Y3AsO6 (R-3)

This crystal was built from Y3BiO6 (R-3) by replacing Bi by As.

Structure relaxed by r2SCAN in the program VASP. Also run on that structure: G0W0@r2SCAN (VASP). Relaxed separately: PBEsol (VASP) and the machine-learned potential MACE-MPA-0.

Computing times, on virtual CPUs of a shared Intel Xeon server
Method | k-points | One run
r2SCAN (VASP) | 3×3×3 | 3.5 min on 2 CPUs
PBEsol (VASP) | 3×3×3 | 3 min on 1 CPU
r2SCAN+rVV10 (VASP) | 3×3×3 | 10 min on 1 CPU
HSE06 (VASP) | 3×3×3 | 26 min on 16 CPUs
G0W0@r2SCAN (VASP) | 2×2×2 | 20 min on 16 CPUs
MACE-MPA-0 | n/a | under 1 s on 1 CPU
One run is the wall time to compute the 20-atom cell from scratch, at fixed geometry with those k-points, plus any analysis of its bands, orbitals and charges, which differs between methods. Semilocal runs correct the energies, forces and stresses of HSE06 (VASP) for a coarse k-mesh, and a single run's time leaves them out.

A machine-learned potential finds that this structure, once disturbed, distorts and gains at least 38 meV per atom. The G0W0@r2SCAN gap is rough, as its basis and k-mesh aren't fully converged.

The crystal is trigonal, R-3 (No. 148, hexagonal axes), with a = 9.499 Å, c = 11.007 Å. Its sites are O 18f (0.0262, 0.2126, 0.4031), 18f (0.1869, 0.1588, 0.1238); Y 18f (0.0420, 0.2665, 0.2049); As 3a (0, 0, 0), 3b (0, 0, 1/2). Y has 6 O at 2.23 to 2.33 Å; As has 6 O at 2.15 to 2.19 Å.

Property | r2SCAN | G0W0@r2SCAN | PBEsol | MACE-MPA-0
Band gap (eV) | 3.07 | 3.99 | 2.78 | n/a
Formation energy (eV/atom) | −3.138 | n/a | −2.998 | −3.004
Volume per atom (Å³) | 14.33 | n/a | 14.10 | 14.81
Bulk modulus (GPa) | 148 | n/a | 148 | 132
Harmonic-mean electron mass (m_e) | 2.947 | n/a | 2.302 | n/a
Long-wavelength refractive index | n/a | n/a | 2.23 | n/a
Shear modulus (GPa) | 59 | n/a | 58 | 49
Debye temperature from elasticity (K) | 469 | n/a | 464 | 432

In r2SCAN the gap is indirect; the valence edge is mainly O p and As s; the conduction edge is mainly As p and O p.

At 0 K, PBEsol finds it unstable, with imaginary vibration at the zone centre (down to 174i cm⁻¹).